Relaxed structures: LaRh4Ge2

One point defect at a time was put into LaRh4Ge2: Rh vacancy; La vacancy. The perfect cell has 28 atoms. Its lattice was held, and the atoms relaxed.

LaRh4Ge2 (P42/mnm), relaxed in PBEsol:
{"group": "P4_2/mnm", "cell": {"a": 7.721, "c": 3.864}, "sites": [["Ge", "4f", 0.2262, 0.7738, 0.5], ["La", "2a", 0, 0, 0], ["Rh", "8i", 0.0786, 0.3429, 0.5]]}

A neutral Rh vacancy in LaRh4Ge2 (P42/mnm), 28-atom cell, relaxed in r2SCAN:
27
Lattice="0 0 7.7458 7.7932 0 3.8729 0 7.7932 3.8729" pbc="T T T"
Rh 2.67 0.588 1.932
Rh 0.634 2.658 1.904
La 0.013 0.027 3.873
Rh 4.489 1.232 3.873
Ge 2.131 2.135 3.873
Rh 1.251 4.479 3.873
Rh 2.67 0.588 5.814
Ge 6.039 1.777 5.81
Rh 0.634 2.658 5.842
La 3.898 3.899 5.801
Ge 1.747 6.016 5.834
Rh 4.496 1.229 7.746
Ge 2.122 2.143 7.746
Rh 6.545 3.284 7.746
Ge 5.668 5.634 7.746
Rh 3.239 6.529 7.746
La 7.791 7.791 7.746
Ge 6.039 1.777 9.681
La 3.898 3.899 9.69
Rh 7.217 5.151 9.671
Ge 1.747 6.016 9.658
Rh 5.125 7.18 9.674
Rh 6.49 3.326 11.619
Ge 5.688 5.671 11.619
Rh 3.293 6.577 11.619
Rh 7.217 5.151 13.567
Rh 5.125 7.18 13.564

A neutral Rh vacancy in LaRh4Ge2 (P42/mnm), 28-atom cell, relaxed in PBEsol:
27
Lattice="0 0 7.728 7.7205 0 3.864 0 7.7205 3.864" pbc="T T T"
Rh 2.65 0.593 1.921
Rh 0.637 2.652 1.908
La 0.011 0.037 3.864
Rh 4.461 1.208 3.864
Ge 2.123 2.117 3.864
Rh 1.222 4.449 3.864
Rh 2.65 0.593 5.807
Ge 5.991 1.748 5.795
Rh 0.637 2.652 5.82
La 3.875 3.86 5.781
Ge 1.719 5.946 5.839
Rh 4.452 1.208 7.728
Ge 2.099 2.163 7.728
Rh 6.487 3.241 7.728
Ge 5.601 5.586 7.728
Rh 3.201 6.499 7.728
Rh 7.129 5.089 9.643
Ge 1.719 5.946 9.617
Ge 5.991 1.748 9.661
La 3.875 3.86 9.675
Rh 5.061 7.106 9.658
Rh 6.466 3.281 11.592
Ge 5.638 5.616 11.592
Rh 3.248 6.516 11.592
La 0.016 7.713 11.592
Rh 7.129 5.089 13.541
Rh 5.061 7.106 13.526

A neutral La vacancy in LaRh4Ge2 (P42/mnm), 28-atom cell, relaxed in r2SCAN:
{"group": "Immm", "cell": {"a": 7.746, "b": 11.021, "c": 11.021}, "sites": [["Ge", "4g", 0, 0.2378, 0], ["Ge", "4h", 0, 0.2249, 0.5], ["Ge", "8m", 0.2403, 0, 0.2187], ["La", "2b", 0, 0.5, 0.5], ["La", "4f", 0.2361, 0.5, 0], ["Rh", "8l", 0, 0.1331, 0.2925], ["Rh", "8l", 0, 0.3678, 0.2088], ["Rh", "16o", 0.2489, 0.2895, 0.3657]]}

A neutral La vacancy in LaRh4Ge2 (P42/mnm), 28-atom cell, relaxed in PBEsol:
{"group": "Immm", "cell": {"a": 7.728, "b": 10.918, "c": 10.918}, "sites": [["Ge", "4g", 0, 0.2377, 0], ["Ge", "4h", 0, 0.2242, 0.5], ["Ge", "8m", 0.2413, 0, 0.2181], ["La", "2b", 0, 0.5, 0.5], ["La", "4f", 0.2357, 0.5, 0], ["Rh", "8l", 0, 0.133, 0.2907], ["Rh", "8l", 0, 0.3679, 0.2097], ["Rh", "16o", 0.2484, 0.288, 0.3658]]}
